Crystal record: TiTaRe2 (P4mm)

TiTaRe2 was derived from TiTaW2 (P4mm; itself made from W by substitution) by replacing W by Re.

How was it computed?
The DFT code relaxed the cell in PBEsol, with the DFT code's soft PAW datasets, plane waves to 420 eV, Gaussian smearing of 0.1 eV. A copy was also relaxed with the machine-learned potential PET-OMat-S.

Computing times, on virtual CPUs of a shared Intel Xeon (Granite Rapids) server
Method | k-points | Work | Runs | Total CPU time
PBEsol | 12×12×6 | 4 cells of 4 atoms, relaxed, some with phonons, elastic constants, plasma energy and resistivity | 140 | 9.8 h
r2SCAN | 12×12×6 | 4 cells of 4 atoms, relaxed, some with phonons and resistivity | 63 | 25 h
PET-OMat-S | n/a | 4 cells of 4 atoms, relaxed, some with phonons and elastic constants | 107 | 1.9 min
This crystal was computed as one of a series. A total includes any relaxation, mostly from another method's geometry, and further runs for band edges, spin states, other properties or references, whose cells and meshes can differ.

The plasma energy is the unscreened one, from the bands' slopes on the Fermi surface, which was sampled on a fine grid of its own, and not on the k-mesh. It is not the plasmon's energy, which is shifted by transitions between bands. Among metals that have been measured, Drude fits to optical data mostly come within 10% of such values for simple and noble metals. They are up to about 40% lower for transition metals and their compounds, and lower still for strongly correlated ones. The mean over directions is a root mean square. Spin-orbit coupling can matter with Re and Ta: in tests on metals with 5d elements, it lowered the plasma energy by 5% typically and 17% at most. The resistivity is only the part that phonons cause in a perfect, ordered crystal, by the Boltzmann equation with harmonic phonons and no thermal expansion. In tests, half of 39 compounds measured 1.2 to 2 times PBEsol's, in part from their defects. A third measured more, carbides often several times as much, and a few somewhat less. Spin-orbit coupling is left out, and can matter with Re or Ta: in tests with Ta, W, Re, Ir and Pt, leaving it out put the resistivity 4 to 36% low. The mean over directions is the inverse of the mean conductivity, and is near a polycrystal's value.

Where are the atoms?
{"space_group": "P4mm (No. 99)", "abc_angstrom": [3.119, 3.119, 6.329], "angles": [90, 90, 90], "sites": [["Ti", "1b", 0.5, 0.5, 0.7434], ["Ta", "1a", 0, 0, 0.0014], ["Re", "1b", 0.5, 0.5, 0.2572], ["Re", "1a", 0, 0, 0.4979]]}

What is known of its stability?
At 0 K, PBEsol finds no imaginary vibration in a supercell of 72 atoms.

What does the calculation predict?
Formation energy (eV/atom): PBEsol gives −0.210, PET-OMat-S gives −0.225
Volume per atom (Å³): PBEsol gives 15.40, PET-OMat-S gives 15.94
Resistivity from phonons at 300 K (mean over directions), in μΩ cm: PBEsol gives 8.8
Drude plasma energy (mean over directions), in eV: PBEsol gives 5.86

It has no band gap in PBEsol, and the states at the Fermi level are mainly Re d and Ti d.